Relaxed structures: TiVGe2

In TiVGe2, a fraction x of the Ge atoms was replaced by Si. Every composition used one cell of 8 atoms with 4 of these sites, and the atoms and the lattice relaxed.

TiVGe2 (Pmm2), relaxed in PBEsol (VASP):
{"group": "Pmm2", "cell": {"a": 2.903, "b": 4.086, "c": 4.998}, "sites": [["Ge", "1b", 0, 0.5, 0.6258], ["Ge", "1d", 0.5, 0.5, 0.1419], ["Ti", "1a", 0, 0, 0.966], ["V", "1c", 0.5, 0, 0.4692]]}

TiVSi2 (Pmm2), relaxed in PBEsol (VASP):
{"group": "Pmm2", "cell": {"a": 2.795, "b": 4.039, "c": 4.84}, "sites": [["Si", "1b", 0, 0.5, 0.6252], ["Si", "1d", 0.5, 0.5, 0.1439], ["Ti", "1a", 0, 0, 0.9661], ["V", "1c", 0.5, 0, 0.4678]]}
